Relaxed structures: Pb7S5SeTe

In Pb7S5SeTe, every Pb atom was replaced by Ge, Cd or Sn. Each began in the structure of Pb7S5SeTe, and the atoms and the lattice relaxed within its symmetry.

Pb7S5SeTe (R3m), relaxed in r2SCAN (VASP):
{"group": "R3m", "cell": {"a": 4.301, "c": 73.676}, "sites": [["Pb", "3a", 0, 0, 0.144], ["Pb", "3a", 0, 0, 0.2849], ["Pb", "3a", 0, 0, 0.4317], ["Pb", "3a", 0, 0, 0.5724], ["Pb", "3a", 0, 0, 0.7097], ["Pb", "3a", 0, 0, 0.8599], ["Pb", "3a", 0, 0, 0.9974], ["S", "3a", 0, 0, 0.2161], ["S", "3a", 0, 0, 0.3537], ["S", "3a", 0, 0, 0.6412], ["S", "3a", 0, 0, 0.7877], ["S", "3a", 0, 0, 0.9286], ["Se", "3a", 0, 0, 0.5019], ["Te", "3a", 0, 0, 0.0707]]}

Ge7S5SeTe (R3m), relaxed in r2SCAN (VASP):
{"group": "R3m", "cell": {"a": 3.84, "c": 73.869}, "sites": [["Ge", "3a", 0, 0, 0.0003], ["Ge", "3a", 0, 0, 0.147], ["Ge", "3a", 0, 0, 0.288], ["Ge", "3a", 0, 0, 0.4346], ["Ge", "3a", 0, 0, 0.5754], ["Ge", "3a", 0, 0, 0.7141], ["Ge", "3a", 0, 0, 0.8628], ["S", "3a", 0, 0, 0.2126], ["S", "3a", 0, 0, 0.3501], ["S", "3a", 0, 0, 0.6378], ["S", "3a", 0, 0, 0.7842], ["S", "3a", 0, 0, 0.9252], ["Se", "3a", 0, 0, 0.4989], ["Te", "3a", 0, 0, 0.0691]]}

Cd7S5SeTe (R3m), relaxed in r2SCAN (VASP):
{"group": "R3m", "cell": {"a": 3.94, "c": 68.162}, "sites": [["Cd", "3a", 0, 0, 0.0035], ["Cd", "3a", 0, 0, 0.1396], ["Cd", "3a", 0, 0, 0.2913], ["Cd", "3a", 0, 0, 0.4275], ["Cd", "3a", 0, 0, 0.5674], ["Cd", "3a", 0, 0, 0.7155], ["Cd", "3a", 0, 0, 0.8552], ["S", "3a", 0, 0, 0.0714], ["S", "3a", 0, 0, 0.2119], ["S", "3a", 0, 0, 0.3591], ["S", "3a", 0, 0, 0.6468], ["S", "3a", 0, 0, 0.7836], ["Se", "3a", 0, 0, 0.4977], ["Te", "3a", 0, 0, 0.9294]]}

Cd7S5SeTe (R3m), relaxed in PBEsol (VASP):
{"group": "R3m", "cell": {"a": 3.891, "c": 67.715}, "sites": [["Cd", "3a", 0, 0, 0.1451], ["Cd", "3a", 0, 0, 0.2843], ["Cd", "3a", 0, 0, 0.433], ["Cd", "3a", 0, 0, 0.5725], ["Cd", "3a", 0, 0, 0.7083], ["Cd", "3a", 0, 0, 0.8606], ["Cd", "3a", 0, 0, 0.9962], ["S", "3a", 0, 0, 0.2164], ["S", "3a", 0, 0, 0.3531], ["S", "3a", 0, 0, 0.6408], ["S", "3a", 0, 0, 0.7881], ["S", "3a", 0, 0, 0.9286], ["Se", "3a", 0, 0, 0.5024], ["Te", "3a", 0, 0, 0.0706]]}

Sn7S5SeTe (R3m), unstable to distortion according to a learned potential, relaxed in r2SCAN (VASP):
{"group": "R3m", "cell": {"a": 4.168, "c": 74.114}, "sites": [["S", "3a", 0, 0, 0.2139], ["S", "3a", 0, 0, 0.3516], ["S", "3a", 0, 0, 0.6391], ["S", "3a", 0, 0, 0.7855], ["S", "3a", 0, 0, 0.9265], ["Se", "3a", 0, 0, 0.5], ["Sn", "3a", 0, 0, 0.1458], ["Sn", "3a", 0, 0, 0.2869], ["Sn", "3a", 0, 0, 0.4335], ["Sn", "3a", 0, 0, 0.5743], ["Sn", "3a", 0, 0, 0.712], ["Sn", "3a", 0, 0, 0.8618], ["Sn", "3a", 0, 0, 0.9994], ["Te", "3a", 0, 0, 0.0697]]}

Sn7S5SeTe (R3m), held on the lattice of Pb7S5SeTe, relaxed in r2SCAN (VASP):
{"group": "R3m", "cell": {"a": 4.301, "c": 73.684}, "sites": [["S", "3a", 0, 0, 0.074], ["S", "3a", 0, 0, 0.215], ["S", "3a", 0, 0, 0.3613], ["S", "3a", 0, 0, 0.6488], ["S", "3a", 0, 0, 0.7865], ["Se", "3a", 0, 0, 0.5003], ["Sn", "3a", 0, 0, 0.0001], ["Sn", "3a", 0, 0, 0.1378], ["Sn", "3a", 0, 0, 0.2877], ["Sn", "3a", 0, 0, 0.4253], ["Sn", "3a", 0, 0, 0.566], ["Sn", "3a", 0, 0, 0.7127], ["Sn", "3a", 0, 0, 0.8538], ["Te", "3a", 0, 0, 0.9307]]}
